Relaxed structures: Fe6Co6PtNi

The amount of Ru in Fe6Co6PtNi was varied, by putting it in place of one Co atom (site 4 of 6) in cells of 28 and 14 atoms. In each cell the atoms and the lattice relaxed.

Fe6Co6PtNi (P4mm), spin-polarized, relaxed in r2SCAN:
{"group": "P4mm", "cell": {"a": 2.845, "c": 20.216}, "sites": [["Co", "1b", 0.5, 0.5, 0.2132], ["Co", "1b", 0.5, 0.5, 0.3534], ["Co", "1b", 0.5, 0.5, 0.4927], ["Co", "1b", 0.5, 0.5, 0.6306], ["Co", "1b", 0.5, 0.5, 0.7986], ["Co", "1b", 0.5, 0.5, 0.9368], ["Fe", "1a", 0, 0, 0.0041], ["Fe", "1a", 0, 0, 0.1446], ["Fe", "1a", 0, 0, 0.284], ["Fe", "1a", 0, 0, 0.4241], ["Fe", "1a", 0, 0, 0.5645], ["Fe", "1a", 0, 0, 0.8643], ["Ni", "1b", 0.5, 0.5, 0.0745], ["Pt", "1a", 0, 0, 0.7146]]}

Ru substituting for Co (site 4 of 6) in Fe6Co6PtNi (P4mm), 8.33% Ru, spin-polarized, relaxed in PBE:
28
Lattice="-2.8442 0 -2.8442 2.8442 0 -2.8442 0 -20.6274 2.8442" pbc="T T T"
Fe 0 -17.912 -2.844
Pt 0 -14.834 -2.844
Fe 0 -11.519 -2.844
Fe 0 -8.672 -2.844
Fe 0 -5.826 -2.844
Fe 0 -2.995 -2.844
Fe 0 -0.122 -2.844
Co -1.422 -19.37 -1.422
Co 1.422 -19.371 -1.422
Co -1.422 -16.583 -1.422
Co 1.422 -16.591 -1.422
Ru 1.422 -12.966 -1.422
Co -1.422 -12.941 -1.422
Co -1.422 -10.085 -1.422
Co 1.422 -10.08 -1.422
Co -1.422 -7.243 -1.422
Co 1.422 -7.244 -1.422
Co -1.422 -4.393 -1.422
Co 1.422 -4.395 -1.422
Ni -1.422 -1.565 -1.422
Ni 1.422 -1.569 -1.422
Fe 0 -17.912 0
Pt 0 -14.834 0
Fe 0 -11.519 0
Fe 0 -8.672 0
Fe 0 -5.826 0
Fe 0 -2.995 0
Fe 0 -0.122 0

Ru substituting for Co (site 4 of 6) in Fe6Co6PtNi (P4mm), 8.33% Ru, spin-polarized, relaxed in r2SCAN:
28
Lattice="-2.8548 0 -2.8548 2.8548 0 -2.8548 0 -20.3359 2.8548" pbc="T T T"
Fe 0 -17.636 -2.855
Pt 0 -14.641 -2.855
Fe 0 -11.382 -2.855
Fe 0 -8.564 -2.855
Fe 0 -5.745 -2.855
Fe 0 -2.939 -2.855
Fe 0 -0.114 -2.855
Co -1.427 -19.096 -1.427
Co 1.427 -19.097 -1.427
Co -1.427 -16.31 -1.427
Co 1.427 -16.317 -1.427
Co -1.427 -12.813 -1.427
Ru 1.427 -12.816 -1.427
Co -1.427 -9.954 -1.427
Co 1.427 -9.943 -1.427
Co -1.427 -7.143 -1.427
Co 1.427 -7.14 -1.427
Co -1.427 -4.317 -1.427
Co 1.427 -4.319 -1.427
Ni -1.427 -1.528 -1.427
Ni 1.427 -1.534 -1.427
Fe 0 -17.636 0
Pt 0 -14.641 0
Fe 0 -11.382 0
Fe 0 -8.564 0
Fe 0 -5.745 0
Fe 0 -2.939 0
Fe 0 -0.114 0

Ru substituting for Co (site 4 of 6) in Fe6Co6PtNi (P4mm), 16.7% Ru, spin-polarized, relaxed in PBE:
14
Lattice="0 0 2.8274 -2.8274 0 0 0 -20.9552 0" pbc="T T T"
Fe 0 -18.23 0
Pt 0 -15.119 0
Fe 0 -11.63 0
Fe 0 -8.773 0
Fe 0 -5.905 0
Fe 0 -3.051 0
Fe 0 -0.135 0
Co -1.414 -19.695 1.414
Co -1.414 -16.894 1.414
Ru -1.414 -13.182 1.414
Co -1.414 -10.193 1.414
Co -1.414 -7.332 1.414
Co -1.414 -4.468 1.414
Ni -1.414 -1.599 1.414

Ru substituting for Co (site 4 of 6) in Fe6Co6PtNi (P4mm), 16.7% Ru, spin-polarized, relaxed in r2SCAN:
14
Lattice="0 0 2.8408 -2.8408 0 0 0 -20.6343 0" pbc="T T T"
Fe 0 -17.945 0
Pt 0 -14.908 0
Fe 0 -11.472 0
Fe 0 -8.639 0
Fe 0 -5.81 0
Fe 0 -2.986 0
Fe 0 -0.138 0
Co -1.42 -19.411 1.42
Co -1.42 -16.614 1.42
Ru -1.42 -12.987 1.42
Co -1.42 -10.054 1.42
Co -1.42 -7.22 1.42
Co -1.42 -4.375 1.42
Ni -1.42 -1.564 1.42
